Computed properties of Pb2SnCrS6 (Amm2)

Pb2SnCrS6 was built from Pb2ZrTiS6 (Amm2; itself made from PbZrO3 by substitution) by replacing Zr by Sn, then replacing Ti by Cr.

We optimised the atoms and lattice with plane-wave PBEsol in VASP, keeping the symmetry. For comparison we relaxed it with the machine-learned potential MACE-MPA-0.

Computing times, on virtual CPUs of a shared server
Method | k-points | One run
PBEsol (VASP) | 3×4×4 | 3 min on 1 CPU
r2SCAN (VASP) | 3×4×4 | 4.4 min on 1 CPU
MACE-MPA-0 | n/a | under 1 s on 1 CPU
One run is the wall time to compute the 10-atom cell from scratch, at fixed geometry with those k-points, plus any analysis of its bands, orbitals and charges, which differs between methods.

A machine-learned potential finds that this structure, once disturbed, distorts and gains at least 32 meV per atom. The properties listed below are for a state with no moment on Cr. The formation energy's elemental references include the S8 molecule.

Property | Method and value
Formation energy (eV/atom) | PBEsol gives −0.350, MACE-MPA-0 gives −0.366
Volume per atom (Å³) | PBEsol gives 25.39, MACE-MPA-0 gives 28.40

It has no band gap in PBEsol.

At 0 K, MACE-MPA-0 finds it unstable, with imaginary vibration at the zone centre (down to 51i cm⁻¹).

data_Pb2SnCrS6
_symmetry_space_group_name_H-M 'Amm2'
_symmetry_Int_Tables_number 38
_cell_length_a 8.048
_cell_length_b 7.248
_cell_length_c 8.704
_cell_angle_alpha 90
_cell_angle_beta 90
_cell_angle_gamma 90
loop_
_atom_site_label
_atom_site_fract_x
_atom_site_fract_y
_atom_site_fract_z
S1 0 0.233 0.3093
S2 0.2031 0 0.5978
S3 0.5 0.2663 0.3065
Cr1 0 0 0.4453
Sn1 0.5 0 0.4874
Pb1 0.2543 0 0.9271

Cr has 4 S at 2.06 to 2.11 Å; Sn has 4 S at 2.49 to 2.58 Å; Pb has 5 S at 2.81 to 3.00 Å.